Relaxed structures: TiZn

Biaxial strain was applied to TiZn in the (001) plane. Positive strain is tensile. The atoms and the rest of the lattice relaxed, so that the only stress is the imposed one.

TiZn (Pm-3m), +1.6% biaxial strain in the (001) plane, other dimensions held, relaxed in PBEsol (VASP):
{"group": "P4/mmm", "cell": {"a": 3.149, "c": 3.099}, "sites": [["Ti", "1a", 0, 0, 0], ["Zn", "1d", 0.5, 0.5, 0.5]]}
